Relaxed structures: GeSi2

In GeSi2, one Ge atom in 8 was replaced by C, As or Sb. All runs used one cell of 24 atoms, in which the atoms and the lattice relaxed.

C substituting for Ge in GeSi2 (P-3m1), 1 in 8, relaxed in PBEsol (GPAW):
{"group": "P3m1", "cell": {"a": 7.684, "c": 9.35}, "sites": [["C", "1a", 0, 0, 0.9525], ["Ge", "1c", "2/3", "1/3", 0.0496], ["Ge", "3d", 0.0011, 0.5005, 0.9542], ["Ge", "3d", 0.1471, 0.2942, 0.0324], ["Si", "1a", 0, 0, 0.7448], ["Si", "1b", "1/3", "2/3", 0.3555], ["Si", "1b", "1/3", "2/3", 0.6116], ["Si", "1c", "2/3", "1/3", 0.3081], ["Si", "3d", 0.0004, 0.5002, 0.7], ["Si", "3d", 0.162, 0.3239, 0.2885], ["Si", "3d", 0.3229, 0.1614, 0.6343], ["Si", "3d", 0.3273, 0.1637, 0.3833]]}

As substituting for Ge in GeSi2 (P-3m1), 1 in 8, relaxed in PBEsol (GPAW):
{"group": "P3m1", "cell": {"a": 7.81, "c": 9.507}, "sites": [["As", "1a", 0, 0, 0.9553], ["Ge", "1c", "2/3", "1/3", 0.0504], ["Ge", "3d", 0.171, 0.3419, 0.0471], ["Ge", "3d", 0.5023, 0.0047, 0.9508], ["Si", "1a", 0, 0, 0.7005], ["Si", "1b", "1/3", "2/3", 0.3735], ["Si", "1b", "1/3", "2/3", 0.6218], ["Si", "1c", "2/3", "1/3", 0.3028], ["Si", "3d", 0.0007, 0.5004, 0.6992], ["Si", "3d", 0.1659, 0.3318, 0.2996], ["Si", "3d", 0.3325, 0.1662, 0.3772], ["Si", "3d", 0.3339, 0.1669, 0.6247]]}

Sb substituting for Ge in GeSi2 (P-3m1), 1 in 8, relaxed in PBEsol (GPAW):
{"group": "P3m1", "cell": {"a": 7.85, "c": 9.569}, "sites": [["Ge", "1c", "2/3", "1/3", 0.0483], ["Ge", "3d", 0.1772, 0.3545, 0.0529], ["Ge", "3d", 0.5021, 0.0042, 0.9509], ["Sb", "1a", 0, 0, 0.9534], ["Si", "1a", 0, 0, 0.6839], ["Si", "1b", "1/3", "2/3", 0.3802], ["Si", "1b", "1/3", "2/3", 0.6256], ["Si", "1c", "2/3", "1/3", 0.2985], ["Si", "3d", 0.0007, 0.5003, 0.6997], ["Si", "3d", 0.1672, 0.3345, 0.3037], ["Si", "3d", 0.3351, 0.1676, 0.375], ["Si", "3d", 0.3375, 0.1687, 0.6212]]}
